Relaxed structures: HfTe

In HfTe, every Hf atom was replaced by Ti or Zr. Each began in the structure of HfTe, and the atoms and the lattice relaxed within its symmetry.

HfTe (I41md), relaxed in PBEsol (Quantum ESPRESSO):
{"group": "I4_1md", "cell": {"a": 3.78, "c": 12.925}, "sites": [["Hf", "4a", 0, 0, 0.7503], ["Te", "4a", 0, 0, 0.3331]]}

HfTe (I41md), relaxed in rev-vdW-DF2 (VASP):
{"group": "I4_1md", "cell": {"a": 3.792, "c": 12.968}, "sites": [["Hf", "4a", 0, 0, 0.7504], ["Te", "4a", 0, 0, 0.333]]}

HfTe (I41md), relaxed in SOGGA11 (VASP):
{"group": "I4_1md", "cell": {"a": 3.819, "c": 13.18}, "sites": [["Hf", "4a", 0, 0, 0.7501], ["Te", "4a", 0, 0, 0.3333]]}

HfTe (I41md), relaxed in sX-LDA (VASP):
{"group": "I4_1md", "cell": {"a": 3.708, "c": 12.759}, "sites": [["Hf", "4a", 0, 0, 0.7502], ["Te", "4a", 0, 0, 0.3332]]}

TiTe (I41md), relaxed in PBEsol (Quantum ESPRESSO):
{"group": "I4_1md", "cell": {"a": 3.622, "c": 12.513}, "sites": [["Te", "4a", 0, 0, 0.3336], ["Ti", "4a", 0, 0, 0.7498]]}

TiTe (I41md), relaxed in rev-vdW-DF2 (VASP):
{"group": "I4_1md", "cell": {"a": 3.649, "c": 12.626}, "sites": [["Te", "4a", 0, 0, 0.3335], ["Ti", "4a", 0, 0, 0.7499]]}

TiTe (I41md), relaxed in SOGGA11 (VASP):
{"group": "I4_1md", "cell": {"a": 3.682, "c": 12.773}, "sites": [["Te", "4a", 0, 0, 0.3337], ["Ti", "4a", 0, 0, 0.7497]]}

TiTe (I41md), relaxed in HSE06 (VASP):
{"group": "I4_1md", "cell": {"a": 3.623, "c": 12.526}, "sites": [["Te", "4a", 0, 0, 0.3335], ["Ti", "4a", 0, 0, 0.7499]]}

TiTe (I41md), relaxed in sX-LDA (VASP):
{"group": "I4_1md", "cell": {"a": 3.582, "c": 12.378}, "sites": [["Te", "4a", 0, 0, 0.3335], ["Ti", "4a", 0, 0, 0.7499]]}

ZrTe (I41md), relaxed in PBEsol (Quantum ESPRESSO):
{"group": "I4_1md", "cell": {"a": 3.797, "c": 13.038}, "sites": [["Te", "4a", 0, 0, 0.3332], ["Zr", "4a", 0, 0, 0.7502]]}

ZrTe (I41md), relaxed in rev-vdW-DF2 (VASP):
{"group": "I4_1md", "cell": {"a": 3.827, "c": 13.128}, "sites": [["Te", "4a", 0, 0, 0.3331], ["Zr", "4a", 0, 0, 0.7503]]}

ZrTe (I41md), relaxed in SOGGA11 (VASP):
{"group": "I4_1md", "cell": {"a": 3.833, "c": 13.254}, "sites": [["Te", "4a", 0, 0, 0.3334], ["Zr", "4a", 0, 0, 0.75]]}

ZrTe (I41md), relaxed in r2SCAN+SOC (our DFT code):
{"group": "I4_1md", "cell": {"a": 3.831, "c": 13.257}, "sites": [["Te", "4a", 0, 0, 0.3333], ["Zr", "4a", 0, 0, 0.7501]]}

ZrTe (I41md), relaxed in HSE06 (VASP):
{"group": "I4_1md", "cell": {"a": 3.808, "c": 13.11}, "sites": [["Te", "4a", 0, 0, 0.3332], ["Zr", "4a", 0, 0, 0.7502]]}

ZrTe (I41md), relaxed in sX-LDA (VASP):
{"group": "I4_1md", "cell": {"a": 3.779, "c": 13.011}, "sites": [["Te", "4a", 0, 0, 0.3332], ["Zr", "4a", 0, 0, 0.7502]]}

TiTe (I41md), held on the lattice of HfTe, relaxed in r2SCAN (our DFT code):
{"group": "I4_1md", "cell": {"a": 3.789, "c": 13.098}, "sites": [["Te", "4a", 0, 0, 0.3336], ["Ti", "4a", 0, 0, 0.7498]]}

TiTe (I41md), held on the lattice of HfTe, relaxed in PBEsol (Quantum ESPRESSO):
{"group": "I4_1md", "cell": {"a": 3.78, "c": 12.926}, "sites": [["Te", "4a", 0, 0, 0.3335], ["Ti", "4a", 0, 0, 0.7499]]}

TiTe (I41md), held on the lattice of HfTe, relaxed in rev-vdW-DF2 (VASP):
{"group": "I4_1md", "cell": {"a": 3.792, "c": 12.968}, "sites": [["Te", "4a", 0, 0, 0.3334], ["Ti", "4a", 0, 0, 0.75]]}

TiTe (I41md), held on the lattice of HfTe, relaxed in SOGGA11 (VASP):
{"group": "I4_1md", "cell": {"a": 3.818, "c": 13.181}, "sites": [["Te", "4a", 0, 0, 0.3337], ["Ti", "4a", 0, 0, 0.7497]]}

TiTe (I41md), held on the lattice of HfTe, relaxed in r2SCAN+SOC (our DFT code):
{"group": "I4_1md", "cell": {"a": 3.789, "c": 13.074}, "sites": [["Te", "4a", 0, 0, 0.3336], ["Ti", "4a", 0, 0, 0.7498]]}

TiTe (I41md), held on the lattice of HfTe, relaxed in HSE06 (VASP):
{"group": "I4_1md", "cell": {"a": 3.768, "c": 12.954}, "sites": [["Te", "4a", 0, 0, 0.3334], ["Ti", "4a", 0, 0, 0.75]]}

TiTe (I41md), held on the lattice of HfTe, relaxed in sX-LDA (VASP):
{"group": "I4_1md", "cell": {"a": 3.708, "c": 12.759}, "sites": [["Te", "4a", 0, 0, 0.3334], ["Ti", "4a", 0, 0, 0.75]]}
